Relaxed structures: RbAgPtF6

The amount of O in RbAgPtF6 was varied, by putting it in place of one F atom in cells of 27 and 9 atoms. In each cell the atoms and the lattice relaxed.

RbAgPtF6 (P312), relaxed in r2SCAN:
{"group": "P312", "cell": {"a": 6.013, "c": 5.544}, "sites": [["Ag", "1d", "1/3", "2/3", 0.5], ["F", "6l", 0.4001, 0.0612, 0.6949], ["Pt", "1f", "2/3", "1/3", 0.5], ["Rb", "1a", 0, 0, 0]]}

RbAgPtF6 (P312), relaxed in r2SCAN+D3(BJ)-ATM:
{"group": "P312", "cell": {"a": 6.008, "c": 5.444}, "sites": [["Ag", "1d", "1/3", "2/3", 0.5], ["F", "6l", 0.4001, 0.0607, 0.6979], ["Pt", "1f", "2/3", "1/3", 0.5], ["Rb", "1a", 0, 0, 0]]}

O substituting for F in RbAgPtF6 (P312), 5.56% O, spin-polarized, relaxed in r2SCAN:
27
Lattice="2.976 -5.1076 -5.6019 -5.7951 0.0384 -5.5552 2.9207 5.091 -5.6167" pbc="T T T"
F -1.124 1.545 -13.22
F -0.789 -1.936 -13.093
O 2.734 0.063 -12.702
Rb 0.192 0.019 -11.286
F 3.469 0.267 -9.783
F -1.982 0.365 -9.51
F -1.891 3.177 -9.493
F 1.164 1.813 -9.337
F -1.423 -3.781 -9.229
F 0.349 -1.673 -8.993
Ag 2.809 -1.862 -8.75
Ag -2.769 -1.698 -8.615
Pt 2.93 1.623 -8.496
Pt -2.846 1.79 -8.499
Ag 0.14 3.547 -8.309
Pt 0.054 -3.405 -8.024
F -3.731 0.377 -7.505
F 2.252 0.165 -7.412
F -1.344 1.826 -7.263
F 2.304 2.952 -7.223
F 1.53 -2.885 -6.865
F -1.239 -2.498 -6.871
Rb 0.034 -0.136 -5.804
Rb 2.899 -5.041 -5.681
F 1.438 1.783 -4.173
F 0.76 -2.027 -3.95
F -1.627 0.808 -3.578

O substituting for F in RbAgPtF6 (P312), 5.56% O, spin-polarized, relaxed in PBEsol:
27
Lattice="2.9332 -5.1348 -5.5916 -5.8945 -0.0115 -5.5965 2.9858 5.2039 -5.6276" pbc="T T T"
F -0.803 -1.936 -13.08
F -1.265 1.635 -13.126
O 2.465 0.213 -12.915
Rb 0.124 0.059 -11.24
Rb 5.879 0.091 -11.21
F 3.522 0.4 -9.684
F -1.963 3.09 -9.551
F -2.101 0.275 -9.471
F -1.601 -3.543 -9.376
F 0.63 -1.863 -9.278
F 1.178 1.942 -9.32
Ag 2.912 -1.706 -8.6
Pt -2.891 1.752 -8.477
Ag -2.968 -1.716 -8.431
Pt 2.916 1.76 -8.427
Pt -0.003 -3.472 -8.273
Ag 0.025 3.616 -8.32
F 2.188 0.293 -7.382
F -3.758 0.38 -7.408
F -1.326 1.787 -7.326
F 1.612 -3.26 -7.212
F 2.242 3.086 -7.18
F -1.024 -2.292 -7.098
Rb 0.035 -0.052 -5.697
F 1.429 1.797 -4.024
F -1.947 0.489 -3.876
F 0.73 -2.006 -3.84

O substituting for F in RbAgPtF6 (P312), 5.56% O, spin-polarized, relaxed in r2SCAN+D3(BJ)-ATM:
27
Lattice="2.9746 -5.1062 -5.4963 -5.7313 0.048 -5.4268 2.8954 5.0671 -5.503" pbc="T T T"
F -1.051 1.589 -12.932
F -0.82 -1.973 -12.81
O 2.803 0.036 -12.427
Rb 0.236 -0.02 -11.099
F 3.489 0.283 -9.612
F -1.887 0.4 -9.314
F -1.889 3.216 -9.285
F 1.128 1.711 -9.089
F -1.383 -3.802 -9.045
F 0.3 -1.633 -8.784
Ag 2.783 -1.882 -8.689
Ag -2.697 -1.69 -8.524
Pt 2.918 1.588 -8.29
Pt -2.812 1.792 -8.314
Ag 0.176 3.529 -8.154
Pt 0.083 -3.388 -7.838
F -3.651 0.34 -7.341
F 2.346 0.07 -7.23
F -1.338 1.888 -7.047
F 2.251 2.856 -6.978
F 1.543 -2.824 -6.683
F -1.237 -2.538 -6.679
Rb 0.04 -0.151 -5.763
Rb 2.907 -5.022 -5.633
F 1.429 1.725 -4.136
F 0.675 -1.971 -3.828
F -1.568 0.879 -3.513

O substituting for F in RbAgPtF6 (P312), 16.7% O, spin-polarized, relaxed in r2SCAN:
9
Lattice="-0.0413 -0.0489 5.8039 5.7239 0.0948 -0.0448 -2.7795 5.0343 -0.0252" pbc="T T T"
F 3.648 0.444 1.6
F 1.175 1.766 1.864
F 3.626 3.243 1.88
Pt 2.85 1.673 2.886
Ag -0.003 3.476 2.864
O 2.201 0.182 3.859
F 4.501 1.692 3.901
F 2.007 2.931 4.118
Rb -2.709 4.96 5.723

O substituting for F in RbAgPtF6 (P312), 16.7% O, spin-polarized, relaxed in PBEsol:
9
Lattice="-0.0195 -0.0555 5.7276 5.7579 0.1053 -0.0225 -2.7873 5.0509 -0.0409" pbc="T T T"
F 3.648 0.465 1.536
F 1.2 1.84 1.846
F 3.684 3.24 1.889
Pt 2.88 1.676 2.85
Ag 0.024 3.492 2.869
O 2.168 0.193 3.768
F 4.537 1.643 3.843
F 2.063 2.928 4.105
Rb -2.662 4.975 5.656

O substituting for F in RbAgPtF6 (P312), 16.7% O, spin-polarized, relaxed in r2SCAN+D3(BJ)-ATM:
9
Lattice="-0.0539 -0.0498 5.7361 5.6793 0.0852 -0.0571 -2.7664 5.0479 -0.0194" pbc="T T T"
F 3.612 0.453 1.551
F 1.137 1.758 1.836
F 3.567 3.255 1.85
Pt 2.817 1.67 2.849
Ag -0.004 3.49 2.814
O 2.19 0.168 3.818
F 4.473 1.699 3.854
F 1.972 2.91 4.096
Rb -2.703 4.967 5.649
